Crystal record: Fe4Co5Pt (Cmmm)

The starting structure is that of CoFe (Cmmm), with 1/5 of the Fe replaced by Pt in one ordered arrangement.

How was it computed?
VASP relaxed the cell in PBEsol, with PBE PAW potentials (Fe, Co, Pt), a 450 eV cutoff, Gaussian smearing of 0.1 eV. A copy was also relaxed with the machine-learned potential PET-OMat-S.

Computing times, on virtual CPUs of a shared server
Method | k-points | One run
PBEsol (VASP) | 13×13×2 | 3.1 min on 16 CPUs
PET-OMat-S | n/a | under 1 s on 1 CPU
One run is the wall time to compute the 10-atom cell from scratch, at fixed geometry with those k-points, plus any analysis of its bands, orbitals and charges, which differs between methods.

A machine-learned potential finds that this structure, once disturbed, distorts and gains at least 20 meV per atom. The density of states is a broadened average over interpolated bands, and can be 20% or more from the value at the Fermi level itself. The spins were started parallel, and another order may lie lower.

Where are the atoms?
The crystal is orthorhombic (Cmmm). Its primitive cell in JSON:
{"lattice_angstrom": [[0.0, 1.3984, -2.06], [0.0, 1.3984, 2.06], [19.9297, 0.0, 0.0]], "species": ["Fe", "Fe", "Fe", "Fe", "Co", "Co", "Co", "Co", "Co", "Pt"], "fractional": [[0.5, 0.5, 0.7067], [0.5, 0.5, 0.9023], [0.5, 0.5, 0.0977], [0.5, 0.5, 0.2933], [0.0, 0.0, 0.3891], [0.0, 0.0, 0.6109], [0.0, 0.0, 0.8046], [0.0, 0.0, 0.0], [0.0, 0.0, 0.1954], [0.5, 0.5, 0.5]]}

What does the calculation predict?
Property | PBEsol | PET-OMat-S
Formation energy (eV/atom) | 0.074 | 0.038
Spin moment per atom (μB) | 1.93 | n/a
Volume per atom (Å³) | 11.48 | 12.00
Density of states at E_F (states/eV per atom) | 0.96 | n/a

It has no band gap in PBEsol, and the states at the Fermi level are mainly Co d and Fe d.

What is known of its stability?
At 0 K, PET-OMat-S finds it unstable, with imaginary vibration at the zone centre (down to 97i cm⁻¹). In PBEsol it is unstable against its elements.